Relaxed structures: Co2FeAl

The amount of Ru in Co2FeAl was varied, by putting it in place of one Co atom in cells of 32, 16 and 8 atoms. In each cell the atoms and the lattice relaxed.

Ru substituting for Co in Co2FeAl (Fm-3m), 6.25% Ru, spin-polarized, relaxed in r2SCAN (our DFT code):
{"group": "F-43m", "cell": {"a": 11.36}, "sites": [["Al", "16e", 0.1246, 0.1246, 0.3754], ["Al", "16e", 0.1267, 0.1267, 0.8733], ["Co", "4b", 0, 0, 0.5], ["Co", "4c", 0.25, 0.25, 0.25], ["Co", "4d", 0.25, 0.25, 0.75], ["Co", "24f", 0, 0, 0.251], ["Co", "24g", 0.0004, 0.25, 0.25], ["Fe", "16e", 0.125, 0.125, 0.625], ["Fe", "16e", 0.1275, 0.1275, 0.1275], ["Ru", "4a", 0, 0, 0]]}

Ru substituting for Co in Co2FeAl (Fm-3m), 6.25% Ru, spin-polarized, relaxed in PBEsol (our DFT code):
{"group": "F-43m", "cell": {"a": 11.293}, "sites": [["Al", "16e", 0.1247, 0.1247, 0.3753], ["Al", "16e", 0.127, 0.127, 0.873], ["Co", "4b", 0, 0, 0.5], ["Co", "4c", 0.25, 0.25, 0.25], ["Co", "4d", 0.25, 0.25, 0.75], ["Co", "24f", 0, 0, 0.2509], ["Co", "24g", 0.0004, 0.25, 0.25], ["Fe", "16e", 0.1249, 0.1249, 0.6249], ["Fe", "16e", 0.1274, 0.1274, 0.1274], ["Ru", "4a", 0, 0, 0]]}

Ru substituting for Co in Co2FeAl (Fm-3m), 6.25% Ru, spin-polarized, relaxed in HSE06 (our DFT code) (doubtful: the cells may be in different spin or electronic states, so their differences needn't come from the stated change):
{"group": "F-43m", "cell": {"a": 11.491}, "sites": [["Al", "16e", 0.1238, 0.1238, 0.3762], ["Al", "16e", 0.1273, 0.1273, 0.8727], ["Co", "4b", 0, 0, 0.5], ["Co", "4c", 0.25, 0.25, 0.25], ["Co", "4d", 0.25, 0.25, 0.75], ["Co", "24f", 0, 0, 0.2494], ["Co", "24g", 0, 0.25, 0.25], ["Fe", "16e", 0.1242, 0.1242, 0.6242], ["Fe", "16e", 0.1289, 0.1289, 0.1289], ["Ru", "4a", 0, 0, 0]]}

Ru substituting for Co in Co2FeAl (Fm-3m), 12.5% Ru, spin-polarized, relaxed in r2SCAN (our DFT code):
{"group": "P-43m", "cell": {"a": 5.702}, "sites": [["Al", "4e", 0.2475, 0.2475, 0.7525], ["Co", "1a", 0, 0, 0], ["Co", "3c", 0, 0.5, 0.5], ["Co", "3d", 0, 0, 0.5], ["Fe", "4e", 0.2456, 0.2456, 0.2456], ["Ru", "1b", 0.5, 0.5, 0.5]]}

Ru substituting for Co in Co2FeAl (Fm-3m), 12.5% Ru, spin-polarized, relaxed in PBEsol (our DFT code):
{"group": "P-43m", "cell": {"a": 5.667}, "sites": [["Al", "4e", 0.2468, 0.2468, 0.7532], ["Co", "1a", 0, 0, 0], ["Co", "3c", 0, 0.5, 0.5], ["Co", "3d", 0, 0, 0.5], ["Fe", "4e", 0.246, 0.246, 0.246], ["Ru", "1b", 0.5, 0.5, 0.5]]}

Ru substituting for Co in Co2FeAl (Fm-3m), 12.5% Ru, spin-polarized, relaxed in HSE06 (our DFT code) (doubtful: the cells may be in different spin or electronic states, so their differences needn't come from the stated change):
{"group": "P-43m", "cell": {"a": 5.779}, "sites": [["Al", "4e", 0.2482, 0.2482, 0.7518], ["Co", "1a", 0, 0, 0], ["Co", "3c", 0, 0.5, 0.5], ["Co", "3d", 0, 0, 0.5], ["Fe", "4e", 0.2438, 0.2438, 0.2438], ["Ru", "1b", 0.5, 0.5, 0.5]]}

Ru substituting for Co in Co2FeAl (Fm-3m), 25% Ru, spin-polarized, relaxed in r2SCAN (our DFT code):
8
Lattice="0 -2.8676 -2.8676 0 -2.8676 2.8676 -5.7625 0 0" pbc="T T T"
Ru -4.322 -1.434 -1.434
Co -1.441 -1.434 -1.434
Fe -2.827 -2.868 0
Al -0.032 -2.868 0
Al -2.849 0 0
Fe -0.054 0 0
Co -4.322 -1.434 1.434
Co -1.441 -1.434 1.434

Ru substituting for Co in Co2FeAl (Fm-3m), 25% Ru, spin-polarized, relaxed in PBEsol (our DFT code):
8
Lattice="0 -2.8515 -2.8515 0 -2.8515 2.8515 -5.7154 0 0" pbc="T T T"
Ru -4.287 -1.426 -1.426
Co -1.429 -1.426 -1.426
Fe -2.81 -2.851 0
Al -0.039 -2.851 0
Al -2.818 0 0
Fe -0.047 0 0
Co -4.287 -1.426 1.426
Co -1.429 -1.426 1.426

Ru substituting for Co in Co2FeAl (Fm-3m), 25% Ru, spin-polarized, relaxed in LDA (Quantum ESPRESSO):
8
Lattice="0 -2.8215 -2.8215 0 -2.8215 2.8215 -5.6572 0 0" pbc="T T T"
Ru -4.243 -1.411 -1.411
Co -1.414 -1.411 -1.411
Fe -2.78 -2.821 0
Al -0.044 -2.821 0
Al -2.784 0 0
Fe -0.049 0 0
Co -4.243 -1.411 1.411
Co -1.414 -1.411 1.411

Ru substituting for Co in Co2FeAl (Fm-3m), 25% Ru, spin-polarized, relaxed in r2SCAN+rVV10 (VASP):
8
Lattice="0 -2.8601 -2.8601 0 -2.8601 2.8601 -5.7511 0 0" pbc="T T T"
Ru -4.313 -1.43 -1.43
Co -1.438 -1.43 -1.43
Fe -2.822 -2.86 0
Al -0.036 -2.86 0
Al -2.839 0 0
Fe -0.054 0 0
Co -4.313 -1.43 1.43
Co -1.438 -1.43 1.43

Ru substituting for Co in Co2FeAl (Fm-3m), 25% Ru, spin-polarized, relaxed in HSE06 (our DFT code) (doubtful: the cells may be in different spin or electronic states, so their differences needn't come from the stated change):
8
Lattice="0 -2.8975 -2.8975 0 -2.8975 2.8975 -5.8198 0 0" pbc="T T T"
Ru -4.365 -1.449 -1.449
Co -1.455 -1.449 -1.449
Fe -2.839 -2.897 0
Al -0.013 -2.897 0
Al -2.897 0 0
Fe -0.071 0 0
Co -4.365 -1.449 1.449
Co -1.455 -1.449 1.449

Ru substituting for Co in Co2FeAl (Fm-3m), 25% Ru, spin-polarized, relaxed in WC (SIESTA):
8
Lattice="0 -2.8643 -2.8643 0 -2.8643 2.8643 -5.7415 0 0" pbc="T T T"
Ru -4.306 -1.432 -1.432
Co -1.435 -1.432 -1.432
Fe -2.823 -2.864 0
Al -0.036 -2.864 0
Al -2.835 0 0
Fe -0.048 0 0
Co -4.306 -1.432 1.432
Co -1.435 -1.432 1.432
